Relaxed structures: MgCdZn5O7

In MgCdZn5O7, every Mg atom was replaced by Cu, Sn or Hg. Each began in the structure of MgCdZn5O7, and the atoms and the lattice relaxed within its symmetry.

MgCdZn5O7 (R3m), relaxed in PBEsol (VASP):
{"group": "R3m", "cell": {"a": 3.26, "c": 56.616}, "sites": [["Cd", "3a", 0, 0, 0.8559], ["Mg", "3a", 0, 0, 0.5754], ["O", "3a", 0, 0, 0.1043], ["O", "3a", 0, 0, 0.253], ["O", "3a", 0, 0, 0.3915], ["O", "3a", 0, 0, 0.5409], ["O", "3a", 0, 0, 0.6787], ["O", "3a", 0, 0, 0.8171], ["O", "3a", 0, 0, 0.9659], ["Zn", "3a", 0, 0, 0.0007], ["Zn", "3a", 0, 0, 0.1391], ["Zn", "3a", 0, 0, 0.2877], ["Zn", "3a", 0, 0, 0.4263], ["Zn", "3a", 0, 0, 0.7135]]}

HgCdZn5O7 (R3m), relaxed in PBEsol (VASP):
{"group": "R3m", "cell": {"a": 3.285, "c": 58.744}, "sites": [["Cd", "3a", 0, 0, 0.1489], ["Hg", "3a", 0, 0, 0.4276], ["O", "3a", 0, 0, 0.0299], ["O", "3a", 0, 0, 0.1862], ["O", "3a", 0, 0, 0.319], ["O", "3a", 0, 0, 0.4649], ["O", "3a", 0, 0, 0.6081], ["O", "3a", 0, 0, 0.7403], ["O", "3a", 0, 0, 0.8971], ["Zn", "3a", 0, 0, 0.2856], ["Zn", "3a", 0, 0, 0.5747], ["Zn", "3a", 0, 0, 0.7076], ["Zn", "3a", 0, 0, 0.8637], ["Zn", "3a", 0, 0, 0.9965]]}
